Crystal record: Hf2ZrRh (P4/mmm)

The starting structure is a calculated one from the Alexandria database (agm001152624).

Method
The geometry is from r2SCAN (our DFT code, 500 eV cutoff) under symmetry constraints. Values from PBEsol (our DFT code) follow a separate relaxation.

Computing times, on virtual CPUs of a shared AMD EPYC server
Method | k-points | One run
r2SCAN (our DFT code) | 11×11×5 | 35 s on 1 CPU
PBEsol (our DFT code) | 11×11×5 | 21 s on 1 CPU
rMGGAC (VASP) | 11×11×5 | not given
rSCAN (VASP) | 11×11×5 | not given
HSE06 (our DFT code) | 9×9×4 | 48 s on 4 CPUs
PBEsol+DMFT (w2dynamics) | 16×16×8 | not given
One run is the wall time to compute the 4-atom cell from scratch, at fixed geometry with those k-points, plus any analysis of its bands, orbitals and charges, which differs between methods. DMFT's k-points and times are for primitive cells, which can have fewer atoms, and one run covers its bands and all the iterations of its loop.

The plasma energy is the unscreened one, from the bands' slopes on the Fermi surface, which was sampled on a fine grid of its own, and not on the k-mesh. It is not the plasmon's energy, which is shifted by transitions between bands. Among metals that have been measured, Drude fits to optical data mostly come within 10% of such values for simple and noble metals. They are up to about 40% lower for transition metals and their compounds, and lower still for strongly correlated ones. The mean over directions is a root mean square. Spin-orbit coupling can matter with Hf: in tests on metals with 5d elements, it lowered the plasma energy by 5% typically and 17% at most. The resistivity is only the part that phonons cause in a perfect, ordered crystal, by the Boltzmann equation with harmonic phonons and no thermal expansion. In tests, half of 74 compounds measured 1.1 to 2 times r2SCAN's value, or 1.2 to 2.1 times PBEsol's, in part from their defects. A quarter measured more, carbides often several times as much, and a few about a third less than was computed. Spin-orbit coupling is left out, and can matter with Hf: in tests with Ta, W, Re, Ir and Pt, leaving it out put the resistivity 4 to 36% low. With a mean free path under about 3 nm a real metal's resistivity begins to saturate. That is left out, and may be why PBEsol puts titanium's and vanadium's about 25% high. Vanadium's is 60% high in r2SCAN, which makes its coupling too strong. The mean over directions is the inverse of the mean conductivity, and is near a polycrystal's value.

Structure
{"space_group": "P4/mmm (No. 123)", "abc_angstrom": [3.276, 3.276, 7.36], "angles": [90, 90, 90], "sites": [["Zr", "1c", 0.5, 0.5, 0], ["Rh", "1d", 0.5, 0.5, 0.5], ["Hf", "2g", 0, 0, 0.2824]]}

Properties
Property | Method and value
Formation energy (eV/atom) | r2SCAN gives −0.459, PBEsol gives −0.445
Volume per atom (Å³) | r2SCAN gives 19.75, PBEsol gives 19.16
Resistivity from phonons at 300 K (mean over directions), in μΩ cm | r2SCAN gives 47.9, PBEsol gives 40.6
Drude plasma energy (mean over directions), in eV | r2SCAN gives 4.28, PBEsol gives 4.43

It has no band gap in r2SCAN. It has none in HSE06 either. Dynamical mean-field theory (PBEsol+DMFT in w2dynamics; U = 4.5 eV and J = 0.67 eV on Rh d) describes the paramagnet at 600 K. Such results depend on U and J. The paramagnet is a Fermi liquid. It has a mass enhancement of 1.0 and no large unscreened d moment.

Stability
At 0 K, r2SCAN finds no imaginary vibration in a supercell of 128 atoms, though the machine-learned potential SevenNet-0 finds a vibration that is very soft or unstable.